Relaxed structures: Ti4AlN3

In Ti4AlN3, every Ti atom was replaced by Zr or Hf. Each began in the structure of Ti4AlN3, and the atoms and the lattice relaxed within its symmetry.

Hf4AlN3 (P63/mmc), relaxed in PBE:
{"group": "P6_3/mmc", "cell": {"a": 3.204, "c": 24.845}, "sites": [["Al", "2c", "1/3", "2/3", 0.25], ["Hf", "4e", 0, 0, 0.1578], ["Hf", "4f", "1/3", "2/3", 0.0548], ["N", "2a", 0, 0, 0], ["N", "4f", "1/3", "2/3", 0.6054]]}

Zr4AlN3 (P63/mmc), held on the lattice of Ti4AlN3, relaxed in PBE:
{"group": "P6_3/mmc", "cell": {"a": 2.993, "c": 23.468}, "sites": [["Al", "2c", "1/3", "2/3", 0.25], ["N", "2a", 0, 0, 0], ["N", "4f", "1/3", "2/3", 0.6097], ["Zr", "4e", 0, 0, 0.1624], ["Zr", "4f", "1/3", "2/3", 0.056]]}
